Nd2MnReSn2 (P-4m2)

This crystal was built from NdMnGe (P4/nmm) by making a 1 + 1 superlattice of Mn and Re (100) planes, then replacing Ge by Sn.

The geometry is from PBEsol (VASP, 500 eV cutoff) under symmetry constraints. Values from the machine-learned potential PET-OMat-S follow a separate relaxation.

Computing times, on virtual CPUs of a shared Intel Xeon server
Method | k-points | One run
PBEsol (VASP) | 10×10×6 | not given
PET-OMat-S | n/a | under 1 s on 1 CPU
PBEsol+DMFT (w2dynamics) | 8×8×6 | 7.2 min on 8 CPUs
One run is the wall time to compute the 6-atom cell from scratch, at fixed geometry with those k-points, plus any analysis of its bands, orbitals and charges, which differs between methods. DMFT's k-points and times are for primitive cells, which can have fewer atoms, and one run covers its bands and all the iterations of its loop.

A machine-learned potential finds that this structure, once disturbed, distorts and gains at least 43 meV per atom. The formation energy's elemental references include antiferromagnetic fcc Mn. PBEsol: Without U the 4f levels lie too near the Fermi level. The density of states is a broadened average over interpolated bands, and can be 20% or more from the value at the Fermi level itself. The spins were started parallel, and another order may lie lower.

The crystal is tetragonal (P-4m2). Its primitive cell in POSCAR format:
Nd2MnReSn2
1.0
-4.4318 0 0
0 0 -4.4318
0 -7.1353 0
Re Mn Sn Nd
1 1 2 2
Direct
0 0 0
0.5 0.5 0
0 0.5 0.7803
0.5 0 0.2197
0 0.5 0.3053
0.5 0 0.6947

At 0 K, PET-OMat-S finds it unstable, with imaginary vibration in a supercell of 24 atoms (down to 47i cm⁻¹).

Formation energy (eV/atom): PBEsol gives −0.164, PET-OMat-S gives −0.228
Spin moment per atom (μB): PBEsol gives 1.59
Volume per atom (Å³): PBEsol gives 23.36, PET-OMat-S gives 24.30
Bulk modulus (GPa): PET-OMat-S gives 76
Density of states at E_F (states/eV per atom): PBEsol gives 2.41

It has no band gap in PBEsol, and the states at the Fermi level are mainly Nd f. Dynamical mean-field theory (PBEsol+DMFT in w2dynamics; U = 6 eV and J = 0.76 eV on Mn d; no 4f states) describes the paramagnet at 600 K. Such results depend on U and J. The paramagnet is a bad metal, in which d electrons of Mn scatter too strongly to form quasiparticles, so it has no mass enhancement. It has unscreened d moments of up to 3.2 μB.